Relaxed structures: InAlN2

Shear strain was applied to InAlN2 between [1-100] and [0001]. The strain is the decrease of the right angle between them, in hundredths of a radian. Indices refer to the conventional cell of the ordered crystal (R-3m). Only the atoms relaxed in the strained cells.

InAlN2 (R-3m), relaxed in PW91 (VASP):
{"group": "R-3m", "cell": {"a": 3.102, "c": 15.423}, "sites": [["Al", "3a", 0, 0, 0], ["In", "3b", 0, 0, 0.5], ["N", "6c", 0, 0, 0.2615]]}

InAlN2 (R-3m), +1.12% shear strain between [1-100] and [0001], relaxed in PBEsol (Quantum ESPRESSO):
{"group": "C2/m", "cell": {"a": 5.324, "b": 3.074, "c": 5.367, "beta": 108.67}, "sites": [["Al", "2a", 0, 0, 0], ["In", "2d", 0, 0.5, 0.5], ["N", "4i", 0.2386, 0.5, 0.2174]]}

InAlN2 (R-3m), +1.12% shear strain between [1-100] and [0001], relaxed in LDA (SIESTA):
{"group": "C2/m", "cell": {"a": 5.301, "b": 3.06, "c": 5.35, "beta": 108.64}, "sites": [["Al", "2a", 0, 0, 0], ["In", "2d", 0, 0.5, 0.5], ["N", "4i", 0.238, 0.5, 0.2159]]}

InAlN2 (R-3m), +2.25% shear strain between [1-100] and [0001], relaxed in PBEsol (Quantum ESPRESSO):
{"group": "C2/m", "cell": {"a": 5.324, "b": 3.074, "c": 5.348, "beta": 108.09}, "sites": [["Al", "2a", 0, 0, 0], ["In", "2d", 0, 0.5, 0.5], ["N", "4i", 0.238, 0.5, 0.2174]]}

InAlN2 (R-3m), +2.25% shear strain between [1-100] and [0001], relaxed in LDA (SIESTA):
{"group": "C2/m", "cell": {"a": 5.301, "b": 3.06, "c": 5.331, "beta": 108.06}, "sites": [["Al", "2a", 0, 0, 0], ["In", "2d", 0, 0.5, 0.5], ["N", "4i", 0.2373, 0.5, 0.2159]]}

InAlN2 (R-3m), +3.38% shear strain between [1-100] and [0001], relaxed in PBEsol (Quantum ESPRESSO):
{"group": "C2/m", "cell": {"a": 5.325, "b": 3.074, "c": 5.329, "beta": 107.51}, "sites": [["Al", "2a", 0, 0, 0], ["In", "2d", 0, 0.5, 0.5], ["N", "4i", 0.2374, 0.5, 0.2173]]}

InAlN2 (R-3m), +3.38% shear strain between [1-100] and [0001], relaxed in PW91 (VASP):
{"group": "C2/m", "cell": {"a": 5.374, "b": 3.102, "c": 5.387, "beta": 107.47}, "sites": [["Al", "2a", 0, 0, 0], ["In", "2d", 0, 0.5, 0.5], ["N", "4i", 0.2366, 0.5, 0.2152]]}

InAlN2 (R-3m), +3.38% shear strain between [1-100] and [0001], relaxed in SCAN (VASP):
{"group": "C2/m", "cell": {"a": 5.319, "b": 3.071, "c": 5.33, "beta": 107.48}, "sites": [["Al", "2a", 0, 0, 0], ["In", "2d", 0, 0.5, 0.5], ["N", "4i", 0.2369, 0.5, 0.2162]]}

InAlN2 (R-3m), +3.38% shear strain between [1-100] and [0001], relaxed in LDA (SIESTA):
{"group": "C2/m", "cell": {"a": 5.301, "b": 3.06, "c": 5.313, "beta": 107.48}, "sites": [["Al", "2a", 0, 0, 0], ["In", "2d", 0, 0.5, 0.5], ["N", "4i", 0.2366, 0.5, 0.2158]]}
